Trigonal LaMnCo2 from first principles

This crystal was built from LaRuCo2 (R-3m) by replacing Ru by Fe, then replacing Fe by Mn.

r2SCAN: meta-GGA DFT, gave the structure
HSE06: hybrid DFT, relaxed for itself
PBEsol: plane-wave DFT, relaxed for itself

Computing times, on virtual CPUs of a shared AMD EPYC server
Method | k-points | One run
r2SCAN | 11×11×11 | 91 s on 1 CPU
PBEsol | 11×11×11 | 58 s on 1 CPU
r2SCAN (second run) | 11×11×11 | 88 s on 1 CPU
HSE06 | 9×9×9 | 62 s on 12 CPUs
PBEsol+DMFT (w2dynamics) | 10×10×10 | not given
One run is the wall time to compute the 4-atom cell from scratch, at fixed geometry with those k-points, plus any analysis of its bands, orbitals and charges, which differs between methods. DMFT's k-points and times are for primitive cells, which can have fewer atoms, and one run covers its bands and all the iterations of its loop.

r2SCAN tends to overstate a metal's moments. The formation energy's elemental references include antiferromagnetic fcc Mn. HSE06 tends to make a metal's bands too wide and its moments too large, so a GGA is often nearer to measurement. The density of states is a broadened average over interpolated bands, and can be 20% or more from the value at the Fermi level itself. Bulk LaMnCo2 was computed with parallel spins. At its relaxed geometry under PBEsol, the lower of two antiparallel starts ends within 15 meV per magnetic atom, so the true order is left open. That test may not hold for r2SCAN, which finds much larger moments.

The crystal is trigonal (R-3m). Its primitive cell in POSCAR format:
LaMnCo2
1.0
-2.1231 -3.6773 0
-4.2462 0 0
2.1231 -1.2258 -5.0502
Co Mn La
2 1 1
Direct
0.1823 0.6354 0.4532
0.8177 0.3646 0.5468
0.5 0 0.5
0 0 0

Property | r2SCAN | HSE06 | PBEsol
Formation energy (eV/atom) | 0.073 | −0.040 | 0.053
Spin moment per atom (μB) | 1.50 | 1.85 | 0.85
Volume per atom (Å³) | 19.71 | 21.29 | 17.01
Bulk modulus (GPa) | n/a | n/a | 98
Density of states at E_F (states/eV per atom) | 1.15 | 0.54 | 1.00
Shear modulus (GPa) | n/a | n/a | 36

It has no band gap in r2SCAN. It has none in HSE06 either. Dynamical mean-field theory (PBEsol+DMFT in w2dynamics; U = 7.3 eV and J = 0.88 eV on Co d; U = 6 eV and J = 0.76 eV on Mn d; no 4f states) describes the paramagnet at 600 K. Such results depend on U and J. The paramagnet is a bad metal, in which d electrons of Mn scatter too strongly to form quasiparticles, so it has no mass enhancement. It has unscreened d moments of up to 3.3 μB.

At 0 K, r2SCAN finds it unstable, with imaginary vibration at the zone centre (down to 119i cm⁻¹), though PBEsol finds no imaginary vibration at the zone centre. In r2SCAN it is unstable against its elements.